Relaxed structures: ZrO2

In ZrO2, a fraction x of the Zr atoms was replaced by Ti. Every composition used one cell of 12 atoms with 4 of these sites, and the atoms and the lattice relaxed.

ZrTiO4 (I41/a), unstable to distortion according to a learned potential, relaxed in PBE:
{"group": "I4_1/a", "origin": 2, "cell": {"a": 4.992, "c": 10.584}, "sites": [["O", "16f", 0.1848, 0.0172, 0.2898], ["Ti", "4b", 0, 0.25, 0.625], ["Zr", "4a", 0, 0.25, 0.125]]}

ZrTi3O8 (I-42m), unstable to distortion according to a learned potential, relaxed in PBE:
{"group": "I-42m", "cell": {"a": 4.882, "c": 10.634}, "sites": [["O", "8i", 0.2191, 0.2191, 0.3282], ["O", "8i", 0.2305, 0.2305, 0.0865], ["Ti", "2a", 0, 0, 0], ["Ti", "4d", 0, 0.5, 0.25], ["Zr", "2b", 0, 0, 0.5]]}
